Relaxed structures: SiGe

One point defect at a time was put into SiGe: Si vacancy (site 1 of 8); Si vacancy (site 7 of 8); H interstitial. The perfect cell has 32 atoms. Its lattice was held, and the atoms relaxed.

SiGe (P21), relaxed in r2SCAN:
{"group": "P2_1", "cell": {"a": 11.099, "b": 5.55, "c": 11.099, "beta": 90.01}, "sites": [["Ge", "2a", 0.0008, 0.7457, 0.8764], ["Ge", "2a", 0.123, 0.0053, 0.4978], ["Ge", "2a", 0.1269, 0.505, 0.2498], ["Ge", "2a", 0.247, 0.746, 0.6262], ["Ge", "2a", 0.249, 0.2535, 0.8783], ["Ge", "2a", 0.3731, 0.4948, 0.4979], ["Ge", "2a", 0.3768, 0.995, 0.7538], ["Ge", "2a", 0.4971, 0.7539, 0.3716], ["Si", "2a", 0.0008, 0.2535, 0.6264], ["Si", "2a", 0.1231, 0.4951, 0.7502], ["Si", "2a", 0.1268, 0.9954, 0.0016], ["Si", "2a", 0.2506, 0.2467, 0.3715], ["Si", "2a", 0.2526, 0.7537, 0.1234], ["Si", "2a", 0.373, 0.0049, 0.2459], ["Si", "2a", 0.3769, 0.5047, 0.0017], ["Si", "2a", 0.4972, 0.2469, 0.1216]]}

SiGe (P21), relaxed in PBE:
{"group": "P2_1", "cell": {"a": 11.203, "b": 5.602, "c": 11.204, "beta": 90.01}, "sites": [["Ge", "2a", 0.0009, 0.745, 0.8766], ["Ge", "2a", 0.1227, 0.0061, 0.4974], ["Ge", "2a", 0.1272, 0.5059, 0.2496], ["Ge", "2a", 0.2465, 0.7453, 0.6263], ["Ge", "2a", 0.249, 0.2541, 0.8789], ["Ge", "2a", 0.3728, 0.4939, 0.4976], ["Ge", "2a", 0.3772, 0.9941, 0.7545], ["Ge", "2a", 0.4966, 0.7545, 0.3709], ["Si", "2a", 0.001, 0.2542, 0.6266], ["Si", "2a", 0.1228, 0.4941, 0.7503], ["Si", "2a", 0.1272, 0.9944, 0.0019], ["Si", "2a", 0.2508, 0.2461, 0.3707], ["Si", "2a", 0.2532, 0.7544, 0.1231], ["Si", "2a", 0.3726, 0.0059, 0.2449], ["Si", "2a", 0.3773, 0.5057, 0.002], ["Si", "2a", 0.4966, 0.2464, 0.1209]]}

A neutral Si vacancy (site 1 of 8) in SiGe (P21), 32-atom cell, relaxed in r2SCAN:
31
Lattice="0 -5.5498 0 -11.0987 0 0.0004 0.0016 0 -11.0992" pbc="T T T"
Si -9.667 -2.797 -11.092
Si -5.628 -1.336 -9.885
Si -8.308 -4.196 -9.796
Ge -2.769 -4.14 -9.745
Ge -0.014 -1.417 -9.72
Si -6.965 -2.74 -8.488
Ge -4.231 -0.031 -8.424
Ge -9.679 -5.528 -8.344
Si -1.372 -2.806 -8.323
Ge -5.595 -4.125 -7.016
Si -8.309 -1.422 -7.004
Ge -2.763 -1.407 -6.96
Si -0.005 -4.14 -6.946
Ge -9.71 -2.751 -5.57
Ge -6.958 -0.03 -5.57
Ge -1.362 -5.526 -5.523
Ge -4.163 -2.81 -5.534
Ge -8.351 -4.176 -4.11
Si -2.792 -4.181 -4.129
Si -11.064 -1.371 -4.138
Ge -5.525 -1.387 -4.096
Ge -1.403 -2.752 -2.785
Si -4.155 -5.526 -2.709
Si -9.686 -0.045 -2.719
Ge -6.922 -2.807 -2.606
Ge -11.084 -4.183 -1.385
Si -2.794 -1.373 -1.385
Si -5.523 -4.253 -1.269
Ge -8.238 -1.252 -1.175
Si -4.201 -2.747 -0.035
Si -1.406 -0.024 -0.023

A neutral Si vacancy (site 1 of 8) in SiGe (P21), 32-atom cell, relaxed in PBE:
31
Lattice="0 -5.6023 0 -11.2025 0 0.0003 0.0014 0 -11.2037" pbc="T T T"
Si -9.748 -2.823 -11.195
Si -5.703 -1.347 -10.01
Si -8.377 -4.243 -9.907
Ge -2.798 -4.179 -9.845
Ge -0.015 -1.436 -9.813
Si -7.037 -2.764 -8.588
Ge -4.284 -0.042 -8.521
Ge -9.767 -5.573 -8.425
Si -1.384 -2.84 -8.402
Ge -5.656 -4.162 -7.097
Si -8.384 -1.44 -7.083
Si -0.008 -4.175 -7.013
Ge -2.788 -1.423 -7.03
Ge -1.371 -5.575 -5.57
Ge -9.802 -2.772 -5.626
Ge -4.202 -2.844 -5.585
Ge -7.026 -0.035 -5.625
Si -2.82 -4.224 -4.161
Si -11.161 -1.38 -4.17
Ge -8.434 -4.217 -4.139
Ge -5.571 -1.399 -4.124
Ge -1.419 -2.772 -2.81
Si -4.191 -5.57 -2.725
Si -9.771 -0.055 -2.735
Ge -6.984 -2.834 -2.608
Ge -11.183 -4.224 -1.397
Si -2.827 -1.381 -1.396
Si -5.579 -4.31 -1.262
Ge -8.285 -1.228 -1.139
Si -4.246 -2.77 -0.044
Si -1.422 -0.029 -0.027

A neutral Si vacancy (site 7 of 8) in SiGe (P21), 32-atom cell, relaxed in r2SCAN:
31
Lattice="0 -5.5498 0 -11.0987 0 0.0004 0.0016 0 -11.0992" pbc="T T T"
Si -6.923 -5.525 -11.084
Si -8.292 -4.135 -9.729
Ge -2.762 -4.149 -9.742
Si -5.582 -1.405 -9.749
Ge -0.005 -1.396 -9.742
Ge -9.687 -5.52 -8.323
Si -6.939 -2.751 -8.348
Si -1.354 -2.783 -8.332
Ge -4.189 -0.048 -8.345
Si -8.309 -1.404 -6.969
Ge -5.512 -4.129 -6.919
Si -0.028 -4.132 -6.946
Ge -2.738 -1.426 -6.895
Ge -9.764 -2.715 -5.575
Ge -6.915 -0.051 -5.576
Ge -1.482 -5.386 -5.493
Ge -3.904 -3.005 -5.369
Ge -8.36 -4.19 -4.158
Si -0.095 -1.331 -4.159
Ge -5.404 -1.408 -4.146
Ge -1.541 -2.823 -2.886
Si -9.769 -0.028 -2.781
Si -4.133 -5.487 -2.733
Ge -6.907 -2.788 -2.74
Si -5.513 -4.167 -1.361
Ge -0.038 -4.16 -1.422
Ge -8.344 -1.356 -1.371
Si -2.803 -1.36 -1.413
Si -9.698 -2.793 0
Si -4.185 -2.74 -0.022
Si -1.401 -0.022 -0.041

A neutral Si vacancy (site 7 of 8) in SiGe (P21), 32-atom cell, relaxed in PBE:
31
Lattice="0 -5.6023 0 -11.2025 0 0.0003 0.0014 0 -11.2037" pbc="T T T"
Si -6.986 -5.572 -11.184
Si -8.363 -4.169 -9.824
Ge -2.789 -4.187 -9.839
Si -5.643 -1.421 -9.848
Ge -0.007 -1.412 -9.838
Ge -9.774 -5.567 -8.404
Si -7.006 -2.772 -8.434
Si -1.364 -2.811 -8.41
Ge -4.235 -0.055 -8.426
Ge -5.557 -4.153 -6.981
Si -0.031 -4.167 -7.017
Si -8.383 -1.418 -7.043
Ge -2.765 -1.448 -6.952
Ge -9.863 -2.73 -5.633
Ge -6.972 -0.058 -5.633
Ge -1.511 -5.41 -5.533
Ge -3.888 -3.082 -5.375
Ge -8.443 -4.235 -4.197
Ge -5.431 -1.424 -4.181
Si -0.106 -1.335 -4.196
Ge -1.585 -2.859 -2.932
Si -4.156 -5.516 -2.761
Ge -6.965 -2.817 -2.76
Si -9.869 -0.034 -2.808
Si -5.561 -4.212 -1.366
Ge -0.044 -4.2 -1.44
Ge -8.424 -1.365 -1.38
Si -2.842 -1.369 -1.427
Si -1.42 -0.029 -0.05
Si -9.786 -2.825 0.001
Si -4.231 -2.76 -0.027

A neutral H interstitial in SiGe (P21), 32-atom cell, spin-polarized, relaxed in r2SCAN:
33
Lattice="0 -5.5498 0 -11.0987 0 0.0004 0.0016 0 -11.0992" pbc="T T T"
Si -6.901 -5.517 -11.096
Si -9.692 -2.806 -11.086
Si -8.329 -4.172 -9.769
Si -5.563 -1.377 -9.793
Ge -2.742 -4.153 -9.734
Ge -11.095 -1.426 -9.715
Si -7.165 -2.552 -8.58
Ge -4.102 -0.114 -8.374
Ge -9.704 -5.512 -8.314
Si -1.33 -2.836 -8.314
H -6.216 -3.43 -7.648
Si -8.356 -1.381 -6.962
Si -0.002 -4.159 -6.928
Ge -2.681 -1.46 -6.931
Ge -5.285 -4.438 -6.675
Ge -9.724 -2.766 -5.559
Ge -1.34 -5.543 -5.5
Ge -6.97 -0.114 -5.491
Ge -4.043 -2.799 -5.427
Ge -8.345 -4.193 -4.124
Si -2.727 -4.216 -4.065
Si -11.065 -1.39 -4.125
Ge -5.5 -1.412 -4.064
Si -9.719 -0.043 -2.76
Si -4.118 -5.544 -2.704
Ge -6.904 -2.835 -2.695
Ge -1.376 -2.764 -2.739
Ge -11.075 -4.206 -1.353
Si -5.494 -4.195 -1.339
Ge -8.322 -1.381 -1.338
Si -2.786 -1.389 -1.345
Si -4.168 -2.768 -0.008
Si -1.398 -0.043 -0.004

A neutral H interstitial in SiGe (P21), 32-atom cell, spin-polarized, relaxed in PBE:
33
Lattice="0 -5.6023 0 -11.2025 0 0.0003 0.0014 0 -11.2037" pbc="T T T"
Si -6.963 -5.563 -11.198
Si -9.778 -2.837 -11.187
Si -8.401 -4.208 -9.865
Si -5.623 -1.393 -9.896
Ge -2.767 -4.187 -9.835
Ge -11.2 -1.444 -9.811
Si -7.231 -2.576 -8.666
Ge -4.141 -0.122 -8.467
Ge -9.792 -5.56 -8.397
Si -1.338 -2.869 -8.394
H -6.275 -3.456 -7.729
Si -0.003 -4.196 -6.996
Ge -2.699 -1.477 -7
Si -8.436 -1.398 -7.038
Ge -5.33 -4.49 -6.734
Ge -9.821 -2.787 -5.616
Ge -1.35 -5.59 -5.547
Ge -4.074 -2.826 -5.471
Ge -7.046 -0.123 -5.543
Ge -8.432 -4.234 -4.159
Si -11.168 -1.399 -4.161
Si -2.754 -4.26 -4.094
Ge -5.546 -1.419 -4.093
Ge -1.393 -2.784 -2.762
Si -9.816 -0.048 -2.786
Si -4.152 -5.59 -2.719
Ge -6.965 -2.867 -2.711
Ge -11.178 -4.25 -1.363
Si -2.819 -1.397 -1.355
Si -5.539 -4.238 -1.343
Ge -8.402 -1.389 -1.345
Si -4.212 -2.787 -0.015
Si -1.417 -0.049 -0.008
